Ti2CoGe (Pmc21)

This crystal was modelled from Zr2CoGe (Pmc21) by replacing Zr by Ti.

How was it computed?
The geometry is from r2SCAN (VASP, 500 eV cutoff) under symmetry constraints. Values from PBEsol (VASP) and the machine-learned potential PET-OMat-S follow a separate relaxation.

Computing times, on virtual CPUs of a shared Intel Xeon server
Method | k-points | One run
r2SCAN (VASP) | 11×8×6 | not given
r2SCAN (GPAW) | 11×8×6 | 5.1 min on 8 CPUs
PBEsol (VASP) | 11×8×6 | not given
MS-B86bl (VASP) | 11×8×6 | not given
PET-OMat-S | n/a | under 1 s on 1 CPU
One run is the wall time to compute the 8-atom cell from scratch, at fixed geometry with those k-points, plus any analysis of its bands, orbitals and charges, which differs between methods.

A machine-learned potential finds that this structure, once disturbed, distorts and gains at least 17 meV per atom. The properties listed below are for a state with no moment on Co. The density of states is a broadened average over interpolated bands, and can be 20% or more from the value at the Fermi level itself.

What does the calculation predict?
Property | r2SCAN | PBEsol | PET-OMat-S
Formation energy (eV/atom) | −0.478 | −0.546 | −0.499
Volume per atom (Å³) | 14.74 | 14.37 | 14.97
Bulk modulus (GPa) | n/a | n/a | 142
Density of states within 0.4 eV of E_F (states/eV per atom) | 0.82 | 0.90 | n/a

It has no band gap in r2SCAN, and the states at the Fermi level are mainly Ti d and Co d.

What is known of its stability?
At 0 K, PET-OMat-S finds it unstable, with imaginary vibration in a supercell of 64 atoms (down to 117i cm⁻¹).

Where are the atoms?
data_Ti2CoGe
_symmetry_space_group_name_H-M 'Pmc21'
_symmetry_Int_Tables_number 26
_cell_length_a 3.75
_cell_length_b 5.068
_cell_length_c 6.204
_cell_angle_alpha 90
_cell_angle_beta 90
_cell_angle_gamma 90
loop_
_atom_site_label
_atom_site_fract_x
_atom_site_fract_y
_atom_site_fract_z
Co1 0 0.5991 0.117
Ge1 0.5 0.1071 0.7122
Ti1 0 0.1492 0.004
Ti2 0.5 0.3967 0.3477